Relaxed structures: Al

Biaxial strain was applied to pure Al in the (0001) plane. Positive strain is tensile. The atoms and the rest of the lattice relaxed, so that the only stress is the imposed one.

Al (P63/mmc), relaxed in MS2 (GPAW):
{"group": "P6_3/mmc", "cell": {"a": 2.838, "c": 9.361}, "sites": [["Al", "2a", 0, 0, 0], ["Al", "2c", "1/3", "2/3", 0.25]]}

Al (P63/mmc), +0.75% biaxial strain in the (0001) plane, relaxed in r2SCAN (VASP):
{"group": "P6_3/mmc", "cell": {"a": 2.839, "c": 9.229}, "sites": [["Al", "2a", 0, 0, 0], ["Al", "2c", "1/3", "2/3", 0.25]]}

Al (P63/mmc), +0.75% biaxial strain in the (0001) plane, relaxed in PBEsol (VASP):
{"group": "P6_3/mmc", "cell": {"a": 2.855, "c": 9.302}, "sites": [["Al", "2a", 0, 0, 0], ["Al", "2c", "1/3", "2/3", 0.25]]}

Al (P63/mmc), +0.75% biaxial strain in the (0001) plane, relaxed in LDA (GPAW):
{"group": "P6_3/mmc", "cell": {"a": 2.834, "c": 9.241}, "sites": [["Al", "2a", 0, 0, 0], ["Al", "2c", "1/3", "2/3", 0.25]]}

Al (P63/mmc), +0.75% biaxial strain in the (0001) plane, relaxed in MS2 (GPAW):
{"group": "P6_3/mmc", "cell": {"a": 2.859, "c": 9.317}, "sites": [["Al", "2a", 0, 0, 0], ["Al", "2c", "1/3", "2/3", 0.25]]}

Al (P63/mmc), +1.5% biaxial strain in the (0001) plane, relaxed in r2SCAN (VASP):
{"group": "P6_3/mmc", "cell": {"a": 2.86, "c": 9.169}, "sites": [["Al", "2a", 0, 0, 0], ["Al", "2c", "1/3", "2/3", 0.25]]}

Al (P63/mmc), +1.5% biaxial strain in the (0001) plane, relaxed in PBEsol (VASP):
{"group": "P6_3/mmc", "cell": {"a": 2.876, "c": 9.226}, "sites": [["Al", "2a", 0, 0, 0], ["Al", "2c", "1/3", "2/3", 0.25]]}

Al (P63/mmc), +1.5% biaxial strain in the (0001) plane, relaxed in LDA (GPAW):
{"group": "P6_3/mmc", "cell": {"a": 2.855, "c": 9.168}, "sites": [["Al", "2a", 0, 0, 0], ["Al", "2c", "1/3", "2/3", 0.25]]}

Al (P63/mmc), +1.5% biaxial strain in the (0001) plane, relaxed in MS2 (GPAW):
{"group": "P6_3/mmc", "cell": {"a": 2.881, "c": 9.23}, "sites": [["Al", "2a", 0, 0, 0], ["Al", "2c", "1/3", "2/3", 0.25]]}

Al (P63/mmc), +2.25% biaxial strain in the (0001) plane, relaxed in r2SCAN (VASP):
{"group": "P6_3/mmc", "cell": {"a": 2.881, "c": 9.117}, "sites": [["Al", "2a", 0, 0, 0], ["Al", "2c", "1/3", "2/3", 0.25]]}

Al (P63/mmc), +2.25% biaxial strain in the (0001) plane, relaxed in PBEsol (VASP):
{"group": "P6_3/mmc", "cell": {"a": 2.898, "c": 9.183}, "sites": [["Al", "2a", 0, 0, 0], ["Al", "2c", "1/3", "2/3", 0.25]]}

Al (P63/mmc), +2.25% biaxial strain in the (0001) plane, relaxed in LDA (GPAW):
{"group": "P6_3/mmc", "cell": {"a": 2.876, "c": 9.103}, "sites": [["Al", "2a", 0, 0, 0], ["Al", "2c", "1/3", "2/3", 0.25]]}

Al (P63/mmc), +2.25% biaxial strain in the (0001) plane, relaxed in MS2 (GPAW):
{"group": "P6_3/mmc", "cell": {"a": 2.902, "c": 9.188}, "sites": [["Al", "2a", 0, 0, 0], ["Al", "2c", "1/3", "2/3", 0.25]]}

Al (P63/mmc), +2.25% biaxial strain in the (0001) plane, other dimensions held, relaxed in r2SCAN (VASP):
{"group": "P6_3/mmc", "cell": {"a": 2.881, "c": 9.262}, "sites": [["Al", "2a", 0, 0, 0], ["Al", "2c", "1/3", "2/3", 0.25]]}

Al (P63/mmc), +2.25% biaxial strain in the (0001) plane, other dimensions held, relaxed in PBEsol (VASP):
{"group": "P6_3/mmc", "cell": {"a": 2.898, "c": 9.342}, "sites": [["Al", "2a", 0, 0, 0], ["Al", "2c", "1/3", "2/3", 0.25]]}

Al (P63/mmc), +2.25% biaxial strain in the (0001) plane, other dimensions held, relaxed in LDA (GPAW):
{"group": "P6_3/mmc", "cell": {"a": 2.876, "c": 9.286}, "sites": [["Al", "2a", 0, 0, 0], ["Al", "2c", "1/3", "2/3", 0.25]]}

Al (P63/mmc), +2.25% biaxial strain in the (0001) plane, other dimensions held, relaxed in MS2 (GPAW):
{"group": "P6_3/mmc", "cell": {"a": 2.902, "c": 9.361}, "sites": [["Al", "2a", 0, 0, 0], ["Al", "2c", "1/3", "2/3", 0.25]]}
